Relaxed structures: MoSiC2

Biaxial strain was applied to MoSiC2 in the (0001) plane. Positive strain is tensile. Indices refer to the conventional cell of the ordered crystal (P3m1). The atoms and the rest of the lattice relaxed, so that the only stress is the imposed one.

MoSiC2 (P3m1), relaxed in PBE:
{"group": "P3m1", "cell": {"a": 3.118, "c": 5.574}, "sites": [["C", "1b", "1/3", "2/3", 0.8452], ["C", "1c", "2/3", "1/3", 0.3939], ["Mo", "1c", "2/3", "1/3", 0.0143], ["Si", "1b", "1/3", "2/3", 0.4966]]}

MoSiC2 (P3m1), +0.8% biaxial strain in the (0001) plane, relaxed in PBE:
{"group": "P3m1", "cell": {"a": 3.143, "c": 5.549}, "sites": [["C", "1b", "1/3", "2/3", 0.8465], ["C", "1c", "2/3", "1/3", 0.3942], ["Mo", "1c", "2/3", "1/3", 0.0129], ["Si", "1b", "1/3", "2/3", 0.4964]]}

MoSiC2 (P3m1), +1.6% biaxial strain in the (0001) plane, relaxed in PBE:
{"group": "P3m1", "cell": {"a": 3.168, "c": 5.526}, "sites": [["C", "1b", "1/3", "2/3", 0.8476], ["C", "1c", "2/3", "1/3", 0.3943], ["Mo", "1c", "2/3", "1/3", 0.0117], ["Si", "1b", "1/3", "2/3", 0.4964]]}

MoSiC2 (P3m1), +2.4% biaxial strain in the (0001) plane, relaxed in PBE:
{"group": "P3m1", "cell": {"a": 3.193, "c": 5.503}, "sites": [["C", "1b", "1/3", "2/3", 0.8488], ["C", "1c", "2/3", "1/3", 0.3944], ["Mo", "1c", "2/3", "1/3", 0.0104], ["Si", "1b", "1/3", "2/3", 0.4965]]}

MoSiC2 (P3m1), +2.4% biaxial strain in the (0001) plane, relaxed in r2SCAN:
{"group": "P3m1", "cell": {"a": 3.186, "c": 5.475}, "sites": [["C", "1b", "1/3", "2/3", 0.8488], ["C", "1c", "2/3", "1/3", 0.3952], ["Mo", "1c", "2/3", "1/3", 0.0091], ["Si", "1b", "1/3", "2/3", 0.4969]]}

MoSiC2 (P3m1), +2.4% biaxial strain in the (0001) plane, other dimensions held, relaxed in PBE:
{"group": "P3m1", "cell": {"a": 3.193, "c": 5.573}, "sites": [["C", "1b", "1/3", "2/3", 0.8487], ["C", "1c", "2/3", "1/3", 0.3935], ["Mo", "1c", "2/3", "1/3", 0.0111], ["Si", "1b", "1/3", "2/3", 0.4967]]}
